Cubic NbRhNi4 from first principles

The starting structure is a calculated one from the Open Quantum Materials Database.

How was it computed?
Structure relaxed by r2SCAN in our DFT code. Also run on that structure: PBEsol+SOC (VASP). Relaxed separately: the hybrid HSE06 (our DFT code) and PBEsol (our DFT code).

Computing times, on virtual CPUs of a shared AMD EPYC server
Method | k-points | One run
r2SCAN (our DFT code) | 11×11×11 | 40 s on 1 CPU
PBEsol (our DFT code) | 11×11×11 | 36 s on 1 CPU
PBEsol+SOC (VASP) | 11×11×11 | not given
MS1 (VASP) | 11×11×11 | not given
r2SCAN+rVV10 (our DFT code) | 11×11×11 | 29 s on 1 CPU
HISS (our DFT code) | 9×9×9 | 40 s on 8 CPUs
HSE06 (our DFT code) | 9×9×9 | 39 s on 8 CPUs
PBEsol+DMFT (w2dynamics) | 8×8×8 | not given
One run is the wall time to compute the 6-atom cell from scratch, at fixed geometry with those k-points, plus any analysis of its bands, orbitals and charges, which differs between methods. DMFT's k-points and times are for primitive cells, which can have fewer atoms, and one run covers its bands and all the iterations of its loop.

The properties listed below are for a state with no moment on Ni. HSE06 tends to make a metal's bands too wide and its moments too large, so a GGA is often nearer to measurement. The density of states is a broadened average over interpolated bands, and can be 20% or more from the value at the Fermi level itself.

Where are the atoms?
The crystal is cubic (F-43m). Its primitive cell in JSON:
{"lattice_angstrom": [[0.0, 3.2989, 3.2989], [3.2989, 0.0, 3.2989], [3.2989, 3.2989, 0.0]], "species": ["Ni", "Ni", "Ni", "Ni", "Nb", "Rh"], "fractional": [[0.3756, 0.8731, 0.3756], [0.3756, 0.3756, 0.8731], [0.3756, 0.3756, 0.3756], [0.8731, 0.3756, 0.3756], [0.0, 0.0, 0.0], [0.75, 0.75, 0.75]]}

What does the calculation predict?
Property | Method and value
Formation energy (eV/atom) | r2SCAN gives −0.251, HSE06 gives −0.154, PBEsol gives −0.280
Volume per atom (Å³) | r2SCAN gives 11.97, HSE06 gives 11.87, PBEsol gives 11.84
Bulk modulus (GPa) | PBEsol gives 254
Density of states within 0.4 eV of E_F (states/eV per atom) | r2SCAN gives 1.09, HSE06 gives 0.63, PBEsol gives 1.19, PBEsol+SOC gives 1.21
Shear modulus (GPa) | PBEsol gives 122
Debye temperature from elasticity (K) | PBEsol gives 507

It has no band gap in r2SCAN, and the states at the Fermi level are mainly Ni d. It has none in HISS or HSE06 either. Dynamical mean-field theory (PBEsol+DMFT in w2dynamics; U = 3 eV and J = 0.48 eV on Nb d; U = 8.5 eV and J = 0.93 eV on Ni d; U = 4.5 eV and J = 0.67 eV on Rh d) describes the paramagnet at 600 K. Such results depend on U and J. The paramagnet is a Fermi liquid. It has a mass enhancement of 1.5 and no large unscreened d moment.

What is known of its stability?
At 0 K, r2SCAN finds no imaginary vibration at the zone centre.